Relaxed structures: Mg2Fe3P

One point defect at a time was put into Mg2Fe3P: P vacancy; Fe vacancy; Mg-on-Fe antisite. The perfect cell has 24 atoms. Its lattice was held, and the atoms relaxed.

A neutral P vacancy in Mg2Fe3P (R-3m), 24-atom cell, spin-polarized, not the ground state, relaxed in r2SCAN:
{"group": "R-3m", "cell": {"a": 9.921, "c": 11.366}, "sites": [["Fe", "18g", 0, 0.2507, 0.5], ["Fe", "18h", 0.0821, 0.1642, 0.1587], ["Mg", "6c", 0, 0, 0.3741], ["Mg", "18h", 0.0034, 0.5017, 0.3764], ["P", "9e", 0, 0.5, 0]]}

A neutral P vacancy in Mg2Fe3P (R-3m), 24-atom cell, spin-polarized, not the ground state, relaxed in PBEsol:
{"group": "R-3m", "cell": {"a": 9.78, "c": 11.073}, "sites": [["Fe", "18g", 0, 0.2503, 0.5], ["Fe", "18h", 0.0817, 0.1634, 0.1697], ["Mg", "6c", 0, 0, 0.3772], ["Mg", "18h", 0.0046, 0.5023, 0.6243], ["P", "9e", 0, 0.5, 0]]}

A neutral Fe vacancy in Mg2Fe3P (R-3m), 24-atom cell, spin-polarized, not the ground state, relaxed in r2SCAN:
{"group": "C2/m", "cell": {"a": 9.499, "b": 9.921, "c": 6.868, "beta": 93.61}, "sites": [["Fe", "2b", 0, 0.5, 0], ["Fe", "4f", 0.25, 0.25, 0.5], ["Fe", "8j", 0.1281, 0.3743, 0.7537], ["Fe", "8j", 0.1285, 0.1251, 0.7503], ["Mg", "4i", 0.1239, 0.5, 0.3791], ["Mg", "4i", 0.1241, 0, 0.3745], ["Mg", "8j", 0.1238, 0.2512, 0.1249], ["P", "4h", 0, 0.2453, 0.5], ["P", "4i", 0.2428, 0.5, 0.009]]}

A neutral Fe vacancy in Mg2Fe3P (R-3m), 24-atom cell, spin-polarized, not the ground state, relaxed in PBEsol:
{"group": "C2/m", "cell": {"a": 9.294, "b": 9.78, "c": 6.746, "beta": 94.24}, "sites": [["Fe", "2b", 0, 0.5, 0], ["Fe", "4f", 0.25, 0.25, 0.5], ["Fe", "8j", 0.1273, 0.3748, 0.753], ["Fe", "8j", 0.1304, 0.1233, 0.7449], ["Mg", "4i", 0.1241, 0, 0.3714], ["Mg", "4i", 0.1245, 0.5, 0.3791], ["Mg", "8j", 0.1239, 0.2496, 0.1224], ["P", "4h", 0, 0.2487, 0.5], ["P", "4i", 0.2458, 0.5, 0.0095]]}

A neutral Mg-on-Fe antisite in Mg2Fe3P (R-3m), 24-atom cell, spin-polarized, not the ground state, relaxed in r2SCAN:
{"group": "C2/m", "cell": {"a": 9.499, "b": 9.921, "c": 6.868, "beta": 93.61}, "sites": [["Fe", "2b", 0, 0.5, 0], ["Fe", "4f", 0.25, 0.25, 0.5], ["Fe", "8j", 0.1286, 0.1274, 0.7435], ["Fe", "8j", 0.1286, 0.3753, 0.7539], ["Mg", "2a", 0, 0, 0], ["Mg", "4i", 0.1219, 0.5, 0.3801], ["Mg", "4i", 0.1261, 0, 0.3859], ["Mg", "8j", 0.1239, 0.2559, 0.1276], ["P", "4h", 0, 0.2493, 0.5], ["P", "4i", 0.2334, 0.5, 0.0216]]}

A neutral Mg-on-Fe antisite in Mg2Fe3P (R-3m), 24-atom cell, spin-polarized, not the ground state, relaxed in PBEsol:
{"group": "C2/m", "cell": {"a": 9.294, "b": 9.78, "c": 6.746, "beta": 94.24}, "sites": [["Fe", "2b", 0, 0.5, 0], ["Fe", "4f", 0.25, 0.25, 0.5], ["Fe", "8j", 0.1285, 0.3753, 0.7518], ["Fe", "8j", 0.1303, 0.126, 0.7433], ["Mg", "2a", 0, 0, 0], ["Mg", "4i", 0.1217, 0.5, 0.3802], ["Mg", "4i", 0.1267, 0, 0.3867], ["Mg", "8j", 0.124, 0.2554, 0.126], ["P", "4h", 0, 0.2521, 0.5], ["P", "4i", 0.2343, 0.5, 0.0202]]}
